Relaxed structures: Mg2CdZn2O5

A uniaxial stress strained Mg2CdZn2O5 along [1-100]. Positive strain is tensile. Indices refer to the conventional cell of the ordered crystal (R-3m). The atoms and the rest of the lattice relaxed, so that the only stress is the imposed one.

Mg2CdZn2O5 (R-3m), relaxed in PBEsol (VASP):
{"group": "R-3m", "cell": {"a": 3.063, "c": 37.757}, "sites": [["Cd", "3a", 0, 0, 0], ["Mg", "6c", 0, 0, 0.4039], ["O", "3b", 0, 0, 0.5], ["O", "6c", 0, 0, 0.1017], ["O", "6c", 0, 0, 0.2933], ["Zn", "6c", 0, 0, 0.199]]}

Mg2CdZn2O5 (R-3m), relaxed in BEEF-vdW (VASP):
{"group": "R-3m", "cell": {"a": 3.114, "c": 38.476}, "sites": [["Cd", "3a", 0, 0, 0], ["Mg", "6c", 0, 0, 0.4037], ["O", "3b", 0, 0, 0.5], ["O", "6c", 0, 0, 0.1012], ["O", "6c", 0, 0, 0.2931], ["Zn", "6c", 0, 0, 0.1991]]}

Mg2CdZn2O5 (R-3m), -0.75% uniaxial strain along [1-100], relaxed in r2SCAN (VASP):
{"group": "C2/m", "cell": {"a": 5.259, "b": 3.068, "c": 12.744, "beta": 97.78}, "sites": [["Cd", "2a", 0, 0, 0], ["Mg", "4i", 0.0978, 0.5, 0.7884], ["O", "2d", 0, 0.5, 0.5], ["O", "4i", 0.0996, 0, 0.3046], ["O", "4i", 0.2055, 0.5, 0.1205], ["Zn", "4i", 0.1997, 0, 0.5971]]}

Mg2CdZn2O5 (R-3m), -0.75% uniaxial strain along [1-100], relaxed in PBEsol (VASP):
{"group": "C2/m", "cell": {"a": 5.265, "b": 3.071, "c": 12.726, "beta": 97.8}, "sites": [["Cd", "2a", 0, 0, 0], ["Mg", "4i", 0.0975, 0.5, 0.7885], ["O", "2d", 0, 0.5, 0.5], ["O", "4i", 0.1, 0, 0.305], ["O", "4i", 0.2058, 0.5, 0.1203], ["Zn", "4i", 0.1992, 0, 0.5969]]}

Mg2CdZn2O5 (R-3m), -0.75% uniaxial strain along [1-100], relaxed in BEEF-vdW (VASP):
{"group": "C2/m", "cell": {"a": 5.353, "b": 3.123, "c": 12.961, "beta": 97.7}, "sites": [["Cd", "2a", 0, 0, 0], ["Mg", "4i", 0.0985, 0.5, 0.7889], ["O", "2d", 0, 0.5, 0.5], ["O", "4i", 0.0985, 0, 0.3036], ["O", "4i", 0.2052, 0.5, 0.1206], ["Zn", "4i", 0.2002, 0, 0.5975]]}

Mg2CdZn2O5 (R-3m), +0.75% uniaxial strain along [1-100], relaxed in r2SCAN (VASP):
{"group": "C2/m", "cell": {"a": 5.339, "b": 3.052, "c": 12.72, "beta": 98.2}, "sites": [["Cd", "2a", 0, 0, 0], ["Mg", "4i", 0.0937, 0.5, 0.7883], ["O", "2d", 0, 0.5, 0.5], ["O", "4i", 0.1043, 0, 0.3047], ["O", "4i", 0.2087, 0.5, 0.1205], ["Zn", "4i", 0.1972, 0, 0.597]]}

Mg2CdZn2O5 (R-3m), +0.75% uniaxial strain along [1-100], relaxed in PBEsol (VASP):
{"group": "C2/m", "cell": {"a": 5.345, "b": 3.055, "c": 12.694, "beta": 98.21}, "sites": [["Cd", "2a", 0, 0, 0], ["Mg", "4i", 0.0946, 0.5, 0.7884], ["O", "2d", 0, 0.5, 0.5], ["O", "4i", 0.1035, 0, 0.3051], ["O", "4i", 0.2079, 0.5, 0.1202], ["Zn", "4i", 0.1987, 0, 0.5969]]}

Mg2CdZn2O5 (R-3m), +0.75% uniaxial strain along [1-100], relaxed in BEEF-vdW (VASP):
{"group": "C2/m", "cell": {"a": 5.434, "b": 3.105, "c": 12.941, "beta": 98.28}, "sites": [["Cd", "2a", 0, 0, 0], ["Mg", "4i", 0.0948, 0.5, 0.7889], ["O", "2d", 0, 0.5, 0.5], ["O", "4i", 0.1032, 0, 0.3037], ["O", "4i", 0.2081, 0.5, 0.1205], ["Zn", "4i", 0.1996, 0, 0.5974]]}

Mg2CdZn2O5 (R-3m), +1.5% uniaxial strain along [1-100], relaxed in r2SCAN (VASP):
{"group": "C2/m", "cell": {"a": 5.378, "b": 3.044, "c": 12.709, "beta": 98.45}, "sites": [["Cd", "2a", 0, 0, 0], ["Mg", "4i", 0.0921, 0.5, 0.7883], ["O", "2d", 0, 0.5, 0.5], ["O", "4i", 0.1062, 0, 0.3048], ["O", "4i", 0.2101, 0.5, 0.1204], ["Zn", "4i", 0.1968, 0, 0.5969]]}

Mg2CdZn2O5 (R-3m), +1.5% uniaxial strain along [1-100], relaxed in PBEsol (VASP):
{"group": "C2/m", "cell": {"a": 5.385, "b": 3.048, "c": 12.681, "beta": 98.45}, "sites": [["Cd", "2a", 0, 0, 0], ["Mg", "4i", 0.093, 0.5, 0.7884], ["O", "2d", 0, 0.5, 0.5], ["O", "4i", 0.1054, 0, 0.3051], ["O", "4i", 0.2092, 0.5, 0.1201], ["Zn", "4i", 0.1986, 0, 0.5968]]}

Mg2CdZn2O5 (R-3m), +1.5% uniaxial strain along [1-100], relaxed in BEEF-vdW (VASP):
{"group": "C2/m", "cell": {"a": 5.474, "b": 3.097, "c": 12.936, "beta": 98.61}, "sites": [["Cd", "2a", 0, 0, 0], ["Mg", "4i", 0.0929, 0.5, 0.7889], ["O", "2d", 0, 0.5, 0.5], ["O", "4i", 0.1059, 0, 0.3037], ["O", "4i", 0.2097, 0.5, 0.1205], ["Zn", "4i", 0.1994, 0, 0.5973]]}

Mg2CdZn2O5 (R-3m), +1.5% uniaxial strain along [1-100], other dimensions held, relaxed in r2SCAN (VASP):
{"group": "C2/m", "cell": {"a": 5.378, "b": 3.059, "c": 12.736, "beta": 98.09}, "sites": [["Cd", "2a", 0, 0, 0], ["Mg", "4i", 0.0928, 0.5, 0.7884], ["O", "2d", 0, 0.5, 0.5], ["O", "4i", 0.105, 0, 0.3048], ["O", "4i", 0.2098, 0.5, 0.1203], ["Zn", "4i", 0.197, 0, 0.5969]]}

Mg2CdZn2O5 (R-3m), +1.5% uniaxial strain along [1-100], other dimensions held, relaxed in PBEsol (VASP):
{"group": "C2/m", "cell": {"a": 5.385, "b": 3.063, "c": 12.713, "beta": 98.12}, "sites": [["Cd", "2a", 0, 0, 0], ["Mg", "4i", 0.0937, 0.5, 0.7885], ["O", "2d", 0, 0.5, 0.5], ["O", "4i", 0.1042, 0, 0.3052], ["O", "4i", 0.209, 0.5, 0.12], ["Zn", "4i", 0.1986, 0, 0.5968]]}

Mg2CdZn2O5 (R-3m), +1.5% uniaxial strain along [1-100], other dimensions held, relaxed in BEEF-vdW (VASP):
{"group": "C2/m", "cell": {"a": 5.474, "b": 3.114, "c": 12.954, "beta": 98.1}, "sites": [["Cd", "2a", 0, 0, 0], ["Mg", "4i", 0.0943, 0.5, 0.789], ["O", "2d", 0, 0.5, 0.5], ["O", "4i", 0.1034, 0, 0.3037], ["O", "4i", 0.2091, 0.5, 0.1204], ["Zn", "4i", 0.1996, 0, 0.5973]]}
